Relaxed structures: BiSbSe2Te

The amount of I in a sheet of BiSbSe2Te was varied, by putting it in place of one Te atom in cells of 35 and 20 atoms. In each cell the atoms and the in-plane lattice relaxed.

I substituting for Te in a sheet of BiSbSe2Te, 14.3% I, spin-polarized, relaxed in PBEsol (VASP):
35
Lattice="-10.4079 3.6054 0 2.0816 -10.8162 0 0 0 20.1986" pbc="T T F"
Se -2.098 -8.387 6.523
Se -8.335 -4.776 6.491
Se -4.133 -4.806 6.523
Se -0.014 -4.834 6.523
Se -6.245 -1.202 6.545
Se -2.104 -1.225 6.491
Se -8.295 2.395 6.491
Bi -0.043 -9.583 7.934
Bi -6.196 -5.987 7.934
Bi -0.006 -2.457 7.934
Bi -8.319 -2.391 8.08
Bi -4.178 -2.404 8.08
Bi -6.237 1.189 8.08
Bi -2.082 -6.009 8.179
Te -4.201 -7.209 10.214
Te 0.017 -7.244 10.214
Te -6.256 -3.626 10.209
Te -2.061 -3.574 10.214
Te -8.339 0.02 10.209
Te -4.14 0.001 10.209
I 0 0 10.17
Sb -6.245 -1.202 12.125
Sb -2.071 -8.392 12.198
Sb -4.15 -4.826 12.198
Sb -0.023 -4.809 12.198
Sb -8.298 -4.738 12.368
Sb -2.155 -1.212 12.368
Sb -8.28 2.345 12.368
Se -0.047 -9.59 13.713
Se -6.2 -5.98 13.713
Se -2.082 -6.009 13.65
Se 0.003 -2.457 13.713
Se -8.307 -2.416 13.683
Se -4.162 -2.38 13.683
Se -6.265 1.191 13.683

I substituting for Te in a sheet of BiSbSe2Te, 25% I, spin-polarized, relaxed in PBEsol (VASP):
20
Lattice="8.38 0 0 -4.19 7.2573 0 0 0 20.1986" pbc="T T F"
Se 4.19 2.419 6.49
Se 0 2.427 6.555
Se -2.088 6.044 6.555
Se 2.088 6.044 6.555
Bi 2.14 1.236 8.01
Bi 6.24 1.236 8.01
Bi 4.19 4.786 8.01
Bi 0 4.838 8.099
I 0 0 10.184
Te -2.093 3.63 10.204
Te 2.093 3.63 10.204
Te 0 7.255 10.204
Sb 4.19 2.419 12.142
Sb 0 2.464 12.307
Sb -2.056 6.025 12.307
Sb 2.056 6.025 12.307
Se 2.097 1.211 13.649
Se 6.283 1.211 13.649
Se 4.19 4.835 13.649
Se 0 4.838 13.712
